Computed properties of CaLa2HfO6 (R-3)

This crystal was derived from CaLa2ZrO6 (R-3) by replacing Zr by Hf.

HSE06: hybrid DFT (VASP), gave the structure
r2SCAN: meta-GGA DFT (VASP), relaxed for itself
MACE-MPA-0: machine-learned potential, relaxed for itself
MS2: meta-GGA DFT (VASP), relaxed for itself

Computing times, on virtual CPUs of a shared AMD EPYC server
Method | k-points | One run
HSE06 (VASP) | 2×2×2 | 9.1 min on 2 CPUs
r2SCAN (VASP) | 5×5×5 | 1.8 min on 4 CPUs
MS2 (VASP) | 5×5×5 | 4.3 min on 2 CPUs
LMBJ (VASP) | 5×5×5 | 11 min on 1 CPU
DD-r2SCANH (VASP) | 3×3×3 | 4.5 min on 12 CPUs
HSE06+BSE (VASP) | 5×5×5 | 18 min on 16 CPUs
MACE-MPA-0 | n/a | under 1 s on 1 CPU
One run is the wall time to compute the 10-atom cell from scratch, at fixed geometry with those k-points, plus any analysis of its bands, orbitals and charges, which differs between methods. One run of DD-r2SCANH (VASP) leaves out the run for its permittivity. Semilocal runs correct the energies, forces and stresses of HSE06 (VASP) for a coarse k-mesh, and a single run's time leaves them out. The time of a method with +BSE in its name includes its semilocal bands and screening, but not the run whose gap it borrows.

Optical values are for the mean permittivity over polarisations, from direct transitions, broadened by 0.1 eV or more, and lack excitons, local fields and phonons. They have a k-mesh of their own (8×8×8), which can leave them a few per cent off. For HSE06 they come from its own bands, often on a coarser mesh. The onset of absorption is not the band gap. In tests on known crystals, it was typically 23% too low in PBEsol and 8% too low in r2SCAN, but 9% too high with the hybrid HSE06. In tests on transparent crystals, the index at 589 nm was typically 11% too high in PBEsol and 6% too high in r2SCAN, and 3 or 4% off with the hybrid HSE06. In tests on known crystals, the index and extinction at 193 nm were typically 0.1 off, and at times 0.6. A method whose gap is too narrow can find absorption in a crystal that is really transparent at that wavelength. The HSE06 k-mesh is coarse, which can put its gap about 0.1 eV off.

The crystal is trigonal, R-3 (No. 148, hexagonal axes), with a = 5.961 Å, c = 14.335 Å. Its sites are O 18f (0.0375, 0.4088, 0.2533); Ca 3a (0, 0, 0); Hf 3b (0, 0, 1/2); La 6c (0, 0, 0.2681). Ca has 6 O at 2.33 Å; La has 6 O at 2.34 to 2.66 Å; Hf has 6 O at 2.07 Å.

At 0 K, MACE-MPA-0 finds no imaginary vibration in a supercell of 80 atoms.

Property | Method and value
Band gap (eV) | HSE06 gives 6.04, r2SCAN gives 5.00, MS2 gives 4.82
Formation energy (eV/atom) | HSE06 gives −3.553, r2SCAN gives −3.729, MACE-MPA-0 gives −3.549, MS2 gives −3.568
Volume per atom (Å³) | HSE06 gives 14.70, r2SCAN gives 14.66, MACE-MPA-0 gives 15.10, MS2 gives 14.48
Onset of strong absorption (10 per μm), in eV | HSE06 gives 6.64, r2SCAN gives 5.29, MS2 gives 5.13
Reflectance at 589 nm (%) | HSE06 gives 10.6, r2SCAN gives 12.7, MS2 gives 13.5
Refractive index at 589 nm | HSE06 gives 1.96, r2SCAN gives 2.11, MS2 gives 2.16
Extinction coefficient at 193 nm | HSE06 gives 0.02, r2SCAN gives 1.01, MS2 gives 1.20
Bulk modulus (GPa) | MACE-MPA-0 gives 92

In HSE06 the valence edge is mainly O p.